Relaxed structures: In7GaSb8

A uniaxial stress strained In7GaSb8 along [110]. Positive strain is tensile. Indices refer to the conventional cell of the ordered crystal (P-4m2). On the cubic axes of the simpler crystal in which Ga and In aren't told apart, [110] is of the type <100>. The atoms and the rest of the lattice relaxed, so that the only stress is the imposed one.

In7GaSb8 (P-4m2), relaxed in LDA (CP2K):
{"group": "P-4m2", "cell": {"a": 4.54, "c": 25.618}, "sites": [["Ga", "1c", 0.5, 0.5, 0.5], ["In", "1b", 0.5, 0.5, 0], ["In", "2e", 0, 0, 0.1269], ["In", "2e", 0, 0, 0.3807], ["In", "2f", 0.5, 0.5, 0.2539], ["Sb", "2g", 0, 0.5, 0.0635], ["Sb", "2g", 0, 0.5, 0.3173], ["Sb", "2g", 0, 0.5, 0.5556], ["Sb", "2g", 0, 0.5, 0.8096]]}

In7GaSb8 (P-4m2), -1.6% uniaxial strain along [110], relaxed in r2SCAN (VASP):
{"group": "C222", "cell": {"a": 6.405, "b": 6.549, "c": 26.165}, "sites": [["Ga", "2c", 0, 0.5, 0.5], ["In", "2b", 0, 0.5, 0], ["In", "4i", 0, 0, 0.1269], ["In", "4i", 0, 0, 0.3807], ["In", "4j", 0, 0.5, 0.2538], ["Sb", "4k", 0.25, 0.25, 0.0635], ["Sb", "4k", 0.25, 0.25, 0.3173], ["Sb", "4k", 0.25, 0.25, 0.5556], ["Sb", "4k", 0.25, 0.25, 0.8096]]}

In7GaSb8 (P-4m2), -1.6% uniaxial strain along [110], relaxed in PBEsol (VASP):
{"group": "C222", "cell": {"a": 6.375, "b": 6.521, "c": 25.985}, "sites": [["Ga", "2c", 0, 0.5, 0.5], ["In", "2b", 0, 0.5, 0], ["In", "4i", 0, 0, 0.1269], ["In", "4i", 0, 0, 0.3807], ["In", "4j", 0, 0.5, 0.2538], ["Sb", "4k", 0.25, 0.25, 0.0635], ["Sb", "4k", 0.25, 0.25, 0.3173], ["Sb", "4k", 0.25, 0.25, 0.5556], ["Sb", "4k", 0.25, 0.25, 0.8096]]}

In7GaSb8 (P-4m2), -1.6% uniaxial strain along [110], relaxed in LDA (CP2K):
{"group": "C222", "cell": {"a": 6.318, "b": 6.459, "c": 25.765}, "sites": [["Ga", "2c", 0, 0.5, 0.5], ["In", "2b", 0, 0.5, 0], ["In", "4i", 0, 0, 0.1269], ["In", "4i", 0, 0, 0.3807], ["In", "4j", 0, 0.5, 0.2539], ["Sb", "4k", 0.25, 0.25, 0.0635], ["Sb", "4k", 0.25, 0.25, 0.3173], ["Sb", "4k", 0.25, 0.25, 0.5556], ["Sb", "4k", 0.25, 0.25, 0.8096]]}

In7GaSb8 (P-4m2), -0.8% uniaxial strain along [110], relaxed in r2SCAN (VASP):
{"group": "C222", "cell": {"a": 6.457, "b": 6.53, "c": 26.094}, "sites": [["Ga", "2c", 0, 0.5, 0.5], ["In", "2b", 0, 0.5, 0], ["In", "4i", 0, 0, 0.1269], ["In", "4i", 0, 0, 0.3807], ["In", "4j", 0, 0.5, 0.2539], ["Sb", "4k", 0.25, 0.25, 0.0635], ["Sb", "4k", 0.25, 0.25, 0.3173], ["Sb", "4k", 0.25, 0.25, 0.5556], ["Sb", "4k", 0.25, 0.25, 0.8096]]}

In7GaSb8 (P-4m2), -0.8% uniaxial strain along [110], relaxed in PBEsol (VASP):
{"group": "C222", "cell": {"a": 6.426, "b": 6.502, "c": 25.911}, "sites": [["Ga", "2c", 0, 0.5, 0.5], ["In", "2b", 0, 0.5, 0], ["In", "4i", 0, 0, 0.1269], ["In", "4i", 0, 0, 0.3807], ["In", "4j", 0, 0.5, 0.2538], ["Sb", "4k", 0.25, 0.25, 0.0635], ["Sb", "4k", 0.25, 0.25, 0.3173], ["Sb", "4k", 0.25, 0.25, 0.5556], ["Sb", "4k", 0.25, 0.25, 0.8096]]}

In7GaSb8 (P-4m2), -0.8% uniaxial strain along [110], relaxed in LDA (CP2K):
{"group": "C222", "cell": {"a": 6.37, "b": 6.441, "c": 25.692}, "sites": [["Ga", "2c", 0, 0.5, 0.5], ["In", "2b", 0, 0.5, 0], ["In", "4i", 0, 0, 0.1269], ["In", "4i", 0, 0, 0.3807], ["In", "4j", 0, 0.5, 0.2539], ["Sb", "4k", 0.25, 0.25, 0.0635], ["Sb", "4k", 0.25, 0.25, 0.3173], ["Sb", "4k", 0.25, 0.25, 0.5556], ["Sb", "4k", 0.25, 0.25, 0.8096]]}

In7GaSb8 (P-4m2), +0.8% uniaxial strain along [110], relaxed in r2SCAN (VASP):
{"group": "C222", "cell": {"a": 6.488, "b": 6.561, "c": 25.961}, "sites": [["Ga", "2c", 0, 0.5, 0.5], ["In", "2b", 0, 0.5, 0], ["In", "4i", 0, 0, 0.1269], ["In", "4i", 0, 0, 0.3807], ["In", "4j", 0, 0.5, 0.2539], ["Sb", "4k", 0.25, 0.25, 0.1904], ["Sb", "4k", 0.25, 0.25, 0.4444], ["Sb", "4k", 0.25, 0.25, 0.6827], ["Sb", "4k", 0.25, 0.25, 0.9365]]}

In7GaSb8 (P-4m2), +0.8% uniaxial strain along [110], relaxed in PBEsol (VASP):
{"group": "C222", "cell": {"a": 6.458, "b": 6.53, "c": 25.782}, "sites": [["Ga", "2c", 0, 0.5, 0.5], ["In", "2b", 0, 0.5, 0], ["In", "4i", 0, 0, 0.1269], ["In", "4i", 0, 0, 0.3807], ["In", "4j", 0, 0.5, 0.2539], ["Sb", "4k", 0.25, 0.25, 0.1904], ["Sb", "4k", 0.25, 0.25, 0.4444], ["Sb", "4k", 0.25, 0.25, 0.6827], ["Sb", "4k", 0.25, 0.25, 0.9365]]}

In7GaSb8 (P-4m2), +1.6% uniaxial strain along [110], relaxed in r2SCAN (VASP):
{"group": "C222", "cell": {"a": 6.473, "b": 6.613, "c": 25.894}, "sites": [["Ga", "2c", 0, 0.5, 0.5], ["In", "2b", 0, 0.5, 0], ["In", "4i", 0, 0, 0.1269], ["In", "4i", 0, 0, 0.3807], ["In", "4j", 0, 0.5, 0.2538], ["Sb", "4k", 0.25, 0.25, 0.1904], ["Sb", "4k", 0.25, 0.25, 0.4444], ["Sb", "4k", 0.25, 0.25, 0.6827], ["Sb", "4k", 0.25, 0.25, 0.9365]]}

In7GaSb8 (P-4m2), +1.6% uniaxial strain along [110], relaxed in PBEsol (VASP):
{"group": "C222", "cell": {"a": 6.44, "b": 6.582, "c": 25.711}, "sites": [["Ga", "2c", 0, 0.5, 0.5], ["In", "2b", 0, 0.5, 0], ["In", "4i", 0, 0, 0.1269], ["In", "4i", 0, 0, 0.3808], ["In", "4j", 0, 0.5, 0.2539], ["Sb", "4k", 0.25, 0.25, 0.1904], ["Sb", "4k", 0.25, 0.25, 0.4445], ["Sb", "4k", 0.25, 0.25, 0.6827], ["Sb", "4k", 0.25, 0.25, 0.9365]]}

In7GaSb8 (P-4m2), +1.6% uniaxial strain along [110], relaxed in LDA (CP2K):
{"group": "C222", "cell": {"a": 6.385, "b": 6.524, "c": 25.474}, "sites": [["Ga", "2c", 0, 0.5, 0.5], ["In", "2b", 0, 0.5, 0], ["In", "4i", 0, 0, 0.1269], ["In", "4i", 0, 0, 0.3807], ["In", "4j", 0, 0.5, 0.2539], ["Sb", "4k", 0.25, 0.25, 0.1904], ["Sb", "4k", 0.25, 0.25, 0.4444], ["Sb", "4k", 0.25, 0.25, 0.6827], ["Sb", "4k", 0.25, 0.25, 0.9365]]}

In7GaSb8 (P-4m2), +1.6% uniaxial strain along [110], other dimensions held, relaxed in r2SCAN (VASP):
{"group": "C222", "cell": {"a": 6.509, "b": 6.613, "c": 26.025}, "sites": [["Ga", "2c", 0, 0.5, 0.5], ["In", "2b", 0, 0.5, 0], ["In", "4i", 0, 0, 0.1269], ["In", "4i", 0, 0, 0.3807], ["In", "4j", 0, 0.5, 0.2539], ["Sb", "4k", 0.25, 0.25, 0.1904], ["Sb", "4k", 0.25, 0.25, 0.4444], ["Sb", "4k", 0.25, 0.25, 0.6827], ["Sb", "4k", 0.25, 0.25, 0.9365]]}

In7GaSb8 (P-4m2), +1.6% uniaxial strain along [110], other dimensions held, relaxed in PBEsol (VASP):
{"group": "C222", "cell": {"a": 6.478, "b": 6.582, "c": 25.852}, "sites": [["Ga", "2c", 0, 0.5, 0.5], ["In", "2b", 0, 0.5, 0], ["In", "4i", 0, 0, 0.1269], ["In", "4i", 0, 0, 0.3807], ["In", "4j", 0, 0.5, 0.2539], ["Sb", "4k", 0.25, 0.25, 0.1904], ["Sb", "4k", 0.25, 0.25, 0.4444], ["Sb", "4k", 0.25, 0.25, 0.6827], ["Sb", "4k", 0.25, 0.25, 0.9365]]}

In7GaSb8 (P-4m2), +1.6% uniaxial strain along [110], other dimensions held, relaxed in LDA (CP2K):
{"group": "C222", "cell": {"a": 6.421, "b": 6.524, "c": 25.618}, "sites": [["Ga", "2c", 0, 0.5, 0.5], ["In", "2b", 0, 0.5, 0], ["In", "4i", 0, 0, 0.1269], ["In", "4i", 0, 0, 0.3807], ["In", "4j", 0, 0.5, 0.2538], ["Sb", "4k", 0.25, 0.25, 0.1904], ["Sb", "4k", 0.25, 0.25, 0.4443], ["Sb", "4k", 0.25, 0.25, 0.6827], ["Sb", "4k", 0.25, 0.25, 0.9365]]}
